Computed properties of ZnHg8S3Te6 (P31m)

ZnHg8S3Te6 was built from Hg3STe2 (P3m1; itself made from HgTe by substitution) by replacing 11.1% of the Hg by Zn in an ordered pattern.

Method
Structure relaxed by r2SCAN in the program VASP. Also run on that structure: the hybrid r2SCAN0 (VASP). Relaxed separately: PBE (GPAW).

Computing times, on virtual CPUs of a shared server
Method | k-points | One run
r2SCAN (VASP) | 3×3×2 | not given
r2SCAN (GPAW) | 3×3×2 | 20 min on 8 CPUs
PBE (GPAW) | 3×3×2 | 3.7 min on 6 CPUs
rSCAN (VASP) | 3×3×2 | not given
r2SCAN0 (VASP) | 2×2×1 | not given
One run is the wall time to compute the 18-atom cell from scratch, at fixed geometry with those k-points, plus any analysis of its bands, orbitals and charges, which differs between methods.

Spin-orbit coupling is left out of the properties listed below, though the crystal holds Hg and Te. The formation energy's elemental references include the S8 molecule.

Properties
Property | Method and value
Band gap (eV) | r2SCAN gives 0.00, r2SCAN0 gives 0.74, PBE gives 0.00
Formation energy (eV/atom) | r2SCAN gives −0.203, PBE gives −0.196
Volume per atom (Å³) | r2SCAN gives 31.52, PBE gives 32.50

It has no band gap in r2SCAN. In GPAW, r2SCAN gives a formation energy of −0.244 eV/atom.

Stability
At 0 K, the machine-learned potential PET-OMat-S finds no imaginary vibration in a supercell of 72 atoms. Its r2SCAN energy of mixing from Hg3STe2 and Zn3STe2 in the P3m1 structure is +8 meV/atom.

Structure
The crystal is trigonal (P31m). Its primitive cell in extended XYZ format, in Å:
18
Lattice="0 7.7372 0 -6.7006 3.8686 0 0 0 10.9428" pbc="T T T"
S 0 2.575 4.533
S -2.23 6.45 4.533
S -4.471 2.581 4.533
Te 0 0 8.315
Te -2.234 3.869 8.12
Te -4.467 7.737 8.12
Te -4.572 5.098 0.983
Te 0 5.279 0.983
Te -2.129 1.229 0.983
Zn 0 0 0.037
Hg -2.234 3.869 10.93
Hg -4.467 7.737 10.93
Hg -4.449 5.168 3.828
Hg 0 5.138 3.828
Hg -2.251 1.3 3.828
Hg 0 2.529 7.088
Hg -2.19 6.473 7.088
Hg -4.51 2.604 7.088